Relaxed structures: LaPb2TaO6

Biaxial strain was applied to LaPb2TaO6 in the (001) plane. Positive strain is tensile. Indices refer to the conventional cell of the ordered crystal (C2/m). The atoms and the rest of the lattice relaxed, so that the only stress is the imposed one.

LaPb2TaO6 (C2/m), -3% biaxial strain in the (001) plane, relaxed in PBEsol (VASP):
{"group": "C2/m", "cell": {"a": 9.735, "b": 5.715, "c": 6.309, "beta": 121.63}, "sites": [["La", "2c", 0, 0, 0.5], ["O", "4i", 0.218, 0.5, 0.2998], ["O", "8j", 0.0684, 0.2551, 0.8462], ["Pb", "4i", 0.2339, 0, 0.1921], ["Ta", "2b", 0, 0.5, 0]]}

LaPb2TaO6 (C2/m), -1.5% biaxial strain in the (001) plane, relaxed in PBEsol (VASP):
{"group": "C2/m", "cell": {"a": 9.885, "b": 5.803, "c": 6.253, "beta": 122.53}, "sites": [["La", "2c", 0, 0, 0.5], ["O", "4i", 0.2192, 0.5, 0.3045], ["O", "8j", 0.0671, 0.2579, 0.8449], ["Pb", "4i", 0.2366, 0, 0.1949], ["Ta", "2b", 0, 0.5, 0]]}

LaPb2TaO6 (C2/m), +1.5% biaxial strain in the (001) plane, relaxed in PBEsol (VASP):
{"group": "C2/m", "cell": {"a": 10.186, "b": 5.98, "c": 6.116, "beta": 124.46}, "sites": [["La", "2c", 0, 0, 0.5], ["O", "4i", 0.222, 0.5, 0.3199], ["O", "8j", 0.0643, 0.264, 0.8418], ["Pb", "4i", 0.2444, 0, 0.2091], ["Ta", "2b", 0, 0.5, 0]]}

LaPb2TaO6 (C2/m), +3% biaxial strain in the (001) plane, relaxed in PBEsol (VASP):
{"group": "C2/m", "cell": {"a": 10.337, "b": 6.069, "c": 6.047, "beta": 125.41}, "sites": [["La", "2c", 0, 0, 0.5], ["O", "4i", 0.2237, 0.5, 0.3282], ["O", "8j", 0.0621, 0.2675, 0.8388], ["Pb", "4i", 0.249, 0, 0.2185], ["Ta", "2b", 0, 0.5, 0]]}

LaPb2TaO6 (C2/m), +3% biaxial strain in the (001) plane, other dimensions held, relaxed in PBEsol (VASP):
{"group": "C2/m", "cell": {"a": 10.337, "b": 6.069, "c": 6.246, "beta": 124.28}, "sites": [["La", "2c", 0, 0, 0.5], ["O", "4i", 0.2212, 0.5, 0.3034], ["O", "8j", 0.0619, 0.2648, 0.8394], ["Pb", "4i", 0.2426, 0, 0.1912], ["Ta", "2b", 0, 0.5, 0]]}
